CaPb4Te5 (I4/m)

This crystal was built from CaPb4S5 (I4/m) by replacing S by Te.

The geometry is from HSE06 (VASP, 450 eV cutoff) under symmetry constraints. Values from r2SCAN (VASP) and the machine-learned potential PET-OMat-S follow a separate relaxation.

Computing times, on virtual CPUs of a shared Intel Xeon server
Method | k-points | One run
HSE06 (VASP) | 2×2×2 | 8.2 min on 2 CPUs
r2SCAN (VASP) | 5×5×5 | 6.3 min on 2 CPUs
SCAN (VASP) | 5×5×5 | 13 min on 2 CPUs
TM (VASP) | 5×5×5 | 2.7 min on 4 CPUs
HSEsol (VASP) | 3×3×3 | 3.6 min on 16 CPUs
PET-OMat-S | n/a | under 1 s on 1 CPU
One run is the wall time to compute the 10-atom cell from scratch, at fixed geometry with those k-points, plus any analysis of its bands, orbitals and charges, which differs between methods. Semilocal runs correct the energies, forces and stresses of HSE06 (VASP) for a coarse k-mesh, and a single run's time leaves them out.

Spin-orbit coupling is left out of the properties listed below, though the crystal holds Pb and Te. Optical values are for the mean permittivity over polarisations, from direct transitions, broadened by 0.1 eV or more, and lack excitons, local fields and phonons. They have a k-mesh of their own (8×8×8), which can leave them a few per cent off. For HSE06 they come from its own bands, often on a coarser mesh. The onset of absorption is not the band gap. In tests on known crystals, it was typically 23% too low in PBEsol and 8% too low in r2SCAN, but 9% too high with the hybrid HSE06. The HSE06 k-mesh is coarse, which can put its gap about 0.1 eV off.

The crystal is tetragonal (I4/m). Its primitive cell in fractional coordinates:
a, b, c = 7.954, 7.954, 7.954 Å; α, β, γ = 99.63°, 99.63°, 131.72°
Te 0.5 0.5 0
Te 0.0993 0.7034 0.8027
Te 0.9007 0.2966 0.1973
Te 0.2966 0.0993 0.3958
Te 0.7034 0.9007 0.6042
Ca 0 0 0
Pb 0.1999 0.3999 0.5998
Pb 0.8001 0.6001 0.4002
Pb 0.6001 0.1999 0.8001
Pb 0.3999 0.8001 0.1999

Ca has 6 Te at 3.21 to 3.25 Å.

At 0 K, PET-OMat-S finds no imaginary vibration in a supercell of 80 atoms.

Property | Method and value
Band gap (eV) | HSE06 gives 1.64, r2SCAN gives 1.49
Formation energy (eV/atom) | HSE06 gives −0.736, r2SCAN gives −0.787, PET-OMat-S gives −0.656
Volume per atom (Å³) | HSE06 gives 34.28, r2SCAN gives 34.56, PET-OMat-S gives 35.00
Onset of strong absorption (10 per μm), in eV | HSE06 gives 1.94, r2SCAN gives 1.75
Reflectance at 589 nm (%) | HSE06 gives 52.3, r2SCAN gives 58.6
Refractive index at 589 nm | HSE06 gives 5.97, r2SCAN gives 6.33

In HSE06 the gap is indirect; the conduction edge is mainly Pb p and Te s. LDA in the program GPAW disagrees on the band gap, giving 1.07 eV.